Orthorhombic YIn2GaP4 from first principles

YIn2GaP4 was modelled from ScIn2AlN4 (Pmmm; itself made from ScN by substitution) by rearranging the Sc and In atoms into a pattern of space group Pmm2, then replacing Sc by Y, then replacing Al by Ga, then replacing N by P.

How was it computed?
Structure relaxed by PBE in a DFT program. Relaxed separately: the machine-learned potential MACE-MPA-0.

Computing times, on virtual CPUs of a shared Intel Xeon (Granite Rapids) server
Method | k-points | One run
PBE | 10×7×5 | 2.8 min on 1 CPU
r2SCAN | 10×7×5 | 1.9 min on 1 CPU
MACE-MPA-0 | n/a | under 1 s on 1 CPU
One run is the wall time to compute the 8-atom cell from scratch, at fixed geometry with those k-points, plus any analysis of its bands, orbitals and charges, which differs between methods.

A machine-learned potential finds that this structure, once disturbed, distorts and gains at least 138 meV per atom. The density of states is a broadened average over interpolated bands, and can be 20% or more from the value at the Fermi level itself. The formation energy's elemental references include orthorhombic P.

Where are the atoms?
data_YIn2GaP4
_symmetry_space_group_name_H-M 'Pmm2'
_symmetry_Int_Tables_number 25
_cell_length_a 3.893
_cell_length_b 5.602
_cell_length_c 7.696
_cell_angle_alpha 90
_cell_angle_beta 90
_cell_angle_gamma 90
loop_
_atom_site_label
_atom_site_fract_x
_atom_site_fract_y
_atom_site_fract_z
P1 0 0.5 0.0062
P2 0.5 0 0.7729
P3 0 0.5 0.4879
P4 0.5 0 0.2352
Ga1 0 0 0.0023
In1 0 0 0.5029
Y1 0.5 0.5 0.75
In2 0.5 0.5 0.2425

What is known of its stability?
At 0 K, MACE-MPA-0 finds it unstable, with imaginary vibration at the zone centre (down to 110i cm⁻¹).

What does the calculation predict?
Property | PBE | MACE-MPA-0
Formation energy (eV/atom) | −0.313 | −0.316
Volume per atom (Å³) | 20.98 | 20.81
Density of states at E_F (states/eV per atom) | 0.46 | n/a

It has no band gap in PBE, and the states at the Fermi level are mainly P p.